NiAgAl4 (P4/mmm)

NiAgAl4 was derived from PtCuAl4 (P4/mmm; itself made from Al2Cu by substitution) by replacing Cu by Ag, then replacing Pt by Ni.

r2SCAN: meta-GGA DFT (VASP), gave the structure
MACE-MPA-0: machine-learned potential, relaxed for itself

Computing times, on virtual CPUs of a shared Intel Xeon server
Method | k-points | One run
r2SCAN (VASP) | 9×9×7 | 2.8 min on 1 CPU
SCAN (VASP) | 9×9×7 | 5.3 min on 1 CPU
MACE-MPA-0 | n/a | under 1 s on 1 CPU
One run is the wall time to compute the 6-atom cell from scratch, at fixed geometry with those k-points, plus any analysis of its bands, orbitals and charges, which differs between methods.

A machine-learned potential finds that this structure, once disturbed, distorts and gains at least 90 meV per atom. The properties listed below are for a state with no moment on Ni. The density of states is a broadened average over interpolated bands, and can be 20% or more from the value at the Fermi level itself.

The crystal is tetragonal (P4/mmm). Its primitive cell in extended XYZ format, in Å:
6
Lattice="4.1077 0 0 0 4.1077 0 0 0 5.9819" pbc="T T T"
Al 2.054 0 1.327
Al 0 2.054 1.327
Al 2.054 0 4.655
Al 0 2.054 4.655
Ag 0 0 2.991
Ni 0 0 0

Property | r2SCAN | MACE-MPA-0
Formation energy (eV/atom) | −0.110 | −0.065
Volume per atom (Å³) | 16.82 | 17.48
Bulk modulus (GPa) | n/a | 87
Density of states at E_F (states/eV per atom) | 0.32 | n/a

It has no band gap in r2SCAN, and the states at the Fermi level are mainly Ni d and Al p. The force field EAM has no result, as it relaxes the crystal to another structure.

At 0 K, MACE-MPA-0 finds it unstable, with imaginary vibration in a supercell of 48 atoms (down to 95i cm⁻¹).